Relaxed structures: MoPBr

Sheets with different numbers of (0001) layers were taken from layered MoPBr, stacked as in the bulk. Indices refer to the conventional cell of the ordered crystal (R3m). Each sheet stands free in vacuum, and its atoms and in-plane lattice relaxed.

MoPBr (R3m), relaxed in PBE+D3(BJ):
{"group": "R3m", "cell": {"a": 3.22, "c": 18.198}, "sites": [["Br", "3a", 0, 0, 0.5702], ["Mo", "3a", 0, 0, 0.0045], ["P", "3a", 0, 0, 0.7566]]}

A sheet of MoPBr (R3m), 1 layer, relaxed in PBE+D3(BJ):
3
Lattice="3.2155 0 0 -1.6077 2.7847 0 0 0 16.3913" pbc="T T F"
P 1.608 0.928 6.462
Mo 0 0 8.077
Br 1.608 0.928 9.905

A sheet of MoPBr (R3m), 2 layers, relaxed in PBE+D3(BJ):
6
Lattice="3.2311 0 0 -1.6156 2.7983 0 0 0 22.4561" pbc="T T F"
P 1.616 0.933 6.473
Mo 0 0 8.031
Br 1.616 0.933 9.863
P 0 0 12.583
Mo 0 1.866 14.133
Br 0 0 15.999

A sheet of MoPBr (R3m), 4 layers, relaxed in PBE+D3(BJ):
12
Lattice="3.225 0 0 -1.6125 2.793 0 0 0 34.5856" pbc="T T F"
P 1.613 0.931 6.477
Mo 0 0 8.037
Br 1.613 0.931 9.872
P 0 0 12.567
Mo 0 1.862 14.118
Br 0 0 15.954
P 0 1.862 18.63
Mo 1.613 0.931 20.179
Br 0 1.862 22.02
P 1.613 0.931 24.706
Mo 0 0 26.253
Br 1.613 0.931 28.129
